Relaxed structures: BaSr2Ti2SnO9

One point defect at a time was put into BaSr2Ti2SnO9: Ti vacancy (site 2 of 2); Ti-on-Sr antisite (site 1 of 2). The perfect cell has 30 atoms. Its lattice was held, and the atoms relaxed.

A neutral Ti vacancy (site 2 of 2) in BaSr2Ti2SnO9 (P3m1), 30-atom cell, spin-polarized, relaxed in PBE (VASP):
29
Lattice="5.6862 0 0 -2.8431 4.9244 0 0 0 13.9618" pbc="T T T"
O 2.788 0.135 0.062
Sn 0.025 3.268 1.124
O 0.275 1.518 2.146
O 1.414 4.185 2.329
O -1.448 3.852 2.41
Sr 2.863 1.625 2.586
Ti -0.03 0.098 3.427
O 2.356 3.325 4.336
O 1.578 0.352 4.359
O 4.618 1.088 4.497
Sr -0.033 3.263 4.873
Ba 2.786 4.924 6.823
O 1.301 2.383 7.03
O 0.049 4.872 6.989
O 4.176 2.557 7.075
Sn -0.036 3.291 8.296
Sr 2.819 1.654 9.255
O 1.522 4.046 9.418
O -1.375 4.352 9.429
O -0.181 1.682 9.556
Ti 2.829 4.91 10.531
O 2.975 3.226 11.553
O 4.21 0.679 11.699
O 1.405 0.859 11.682
Sr -0.015 3.287 11.66
Ti 2.837 1.638 12.768
O -1.413 2.475 13.843
O 1.463 2.605 13.762
Ba -2.822 4.923 13.916

A neutral Ti-on-Sr antisite (site 1 of 2) in BaSr2Ti2SnO9 (P3m1), 30-atom cell, spin-polarized, relaxed in PBE (VASP):
30
Lattice="5.6862 0 0 -2.8431 4.9244 0 0 0 13.9618" pbc="T T T"
O 1.489 2.423 0.092
Sn -0.08 3.329 1.151
O -1.712 4.272 2.007
O -0.425 1.79 2.55
O 1.081 4.397 2.55
Ti 3.423 1.307 3.316
Ti -2.711 4.848 3.402
O 1.692 0.72 4.346
O 3.065 3.099 4.346
Sr 0.079 3.237 4.678
O 4.442 0.719 4.827
Ti 2.867 1.628 5.886
O 1.353 2.502 6.7
O 2.76 0.054 6.954
O 4.176 2.507 6.954
Ba -2.827 4.915 7.05
Sn 0.002 3.282 8.165
O 0.114 1.549 9.236
O 1.558 4.051 9.236
Sr 2.793 1.67 9.497
O -1.353 4.064 9.476
Ti 5.642 0.025 10.535
O 4.196 0.86 11.436
O 1.328 0.906 11.63
Sr -0.05 3.312 11.602
O 2.722 3.322 11.63
Ti 2.768 1.685 12.874
O -1.374 2.449 13.709
O 0.035 4.89 13.709
Ba 5.593 0.054 13.848
